Relaxed structures: TiS2

The amount of Fe in TiS2 was varied, by putting it in place of one Ti atom in cells of 27 and 12 atoms. In each cell the atoms and the lattice relaxed.

TiS2 (P-3m1), relaxed in r2SCAN+rVV10:
{"group": "P-3m1", "cell": {"a": 3.41, "c": 5.742}, "sites": [["S", "2d", "1/3", "2/3", 0.2449], ["Ti", "1a", 0, 0, 0]]}

Fe substituting for Ti in TiS2 (P-3m1), 11.1% Fe, spin-polarized, relaxed in r2SCAN+rVV10:
{"group": "R-3m", "cell": {"a": 10.207, "c": 17.155}, "sites": [["Fe", "3a", 0, 0, 0], ["S", "18h", 0.1103, 0.2207, 0.9188], ["S", "18h", 0.1109, 0.2218, 0.251], ["S", "18h", 0.1111, 0.2221, 0.5845], ["Ti", "6c", 0, 0, 0.3332], ["Ti", "18f", 0, 0.3331, 0]]}

Fe substituting for Ti in TiS2 (P-3m1), 11.1% Fe, spin-polarized, relaxed in rVV10:
{"group": "R-3m", "cell": {"a": 10.239, "c": 17.196}, "sites": [["Fe", "3a", 0, 0, 0], ["S", "18h", 0.107, 0.2141, 0.9184], ["S", "18h", 0.1106, 0.5553, 0.9166], ["S", "18h", 0.1109, 0.5554, 0.2502], ["Ti", "6c", 0, 0, 0.3321], ["Ti", "18f", 0, 0.3307, 0]]}

Fe substituting for Ti in TiS2 (P-3m1), 25% Fe, spin-polarized, relaxed in r2SCAN+rVV10:
{"group": "C2/m", "cell": {"a": 11.47, "b": 6.777, "c": 8.206, "beta": 134.3}, "sites": [["Fe", "2a", 0, 0, 0], ["S", "4i", 0.21, 0, 0.6668], ["S", "4i", 0.2127, 0.5, 0.6698], ["S", "8j", 0.0389, 0.2469, 0.8351], ["Ti", "2b", 0, 0.5, 0], ["Ti", "4f", 0.25, 0.25, 0.5]]}

Fe substituting for Ti in TiS2 (P-3m1), 25% Fe, spin-polarized, relaxed in rVV10:
{"group": "C2/m", "cell": {"a": 11.438, "b": 6.757, "c": 8.177, "beta": 134.32}, "sites": [["Fe", "2a", 0, 0, 0], ["S", "4i", 0.2069, 0, 0.6667], ["S", "4i", 0.2148, 0.5, 0.6779], ["S", "8j", 0.0426, 0.2415, 0.8388], ["Ti", "2b", 0, 0.5, 0], ["Ti", "4f", 0.25, 0.25, 0.5]]}
